Computed properties of ZrNiSb (P63mc)

This crystal was derived from TiNiSb (P63mc) by replacing Ti by Zr.

r2SCAN: meta-GGA DFT, gave the structure
PBEsol: plane-wave DFT, relaxed for itself

Computing times, on virtual CPUs of a shared AMD EPYC server
Method | k-points | One run
r2SCAN | 10×10×6 | 54 s on 1 CPU
PBEsol | 10×10×6 | 32 s on 1 CPU
r2SCAN+rVV10 | 10×10×6 | 32 s on 1 CPU
HSE06 | 8×8×5 | 57 s on 4 CPUs
PBEsol+DMFT (w2dynamics) | 12×12×8 | not given
One run is the wall time to compute the 6-atom cell from scratch, at fixed geometry with those k-points, plus any analysis of its bands, orbitals and charges, which differs between methods. DMFT's k-points and times are for primitive cells, which can have fewer atoms, and one run covers its bands and all the iterations of its loop.

The properties listed below are for a state with no moment on Ni. The plasma energy is the unscreened one, from the bands' slopes on the Fermi surface, which was sampled on a fine grid of its own, and not on the k-mesh. It is not the plasmon's energy, which is shifted by transitions between bands. Among metals that have been measured, Drude fits to optical data mostly come within 10% of such values for simple and noble metals. They are up to about 40% lower for transition metals and their compounds, and lower still for strongly correlated ones. The mean over directions is a root mean square, and can be far from the value in any one direction: here the values in the basal plane and along c differ by a factor of up to 2.3. The resistivity is only the part that phonons cause in a perfect, ordered crystal, by the Boltzmann equation with harmonic phonons and no thermal expansion. In tests, half of 74 compounds measured 1.1 to 2 times r2SCAN's value, or 1.2 to 2.1 times PBEsol's, in part from their defects. A quarter measured more, carbides often several times as much, and a few about a third less than was computed. The mean over directions is the inverse of the mean conductivity, and is near a polycrystal's value.

{"space_group": "P63mc (No. 186)", "abc_angstrom": [4.36, 4.36, 6.693], "angles": [90, 90, 120], "sites": [["Zr", "2a", 0, 0, 0.0043], ["Ni", "2b", 0.3333, 0.6667, 0.1439], ["Sb", "2b", 0.6667, 0.3333, 0.2524]]}

Formation energy (eV/atom): r2SCAN gives −0.663, PBEsol gives −0.666
Volume per atom (Å³): r2SCAN gives 18.37, PBEsol gives 17.76
Resistivity from phonons at 300 K (mean over directions), in μΩ cm: r2SCAN gives 34.3, PBEsol gives 42.3
Drude plasma energy (mean over directions), in eV: r2SCAN gives 2.83, PBEsol gives 2.60

It has no band gap in r2SCAN, and the states at the Fermi level are mainly Zr d and Ni d. It has none in HSE06 either. Dynamical mean-field theory (PBEsol+DMFT in w2dynamics; U = 8.5 eV and J = 0.93 eV on Ni d; a static U of 2 eV on Sb p) describes the paramagnet at 600 K. Such results depend on U and J, and some true Mott insulators stay metals. The paramagnet is a Fermi liquid. It has a mass enhancement of 1.1 and no large unscreened d moment.

At 0 K, r2SCAN finds no imaginary vibration in a supercell of 192 atoms.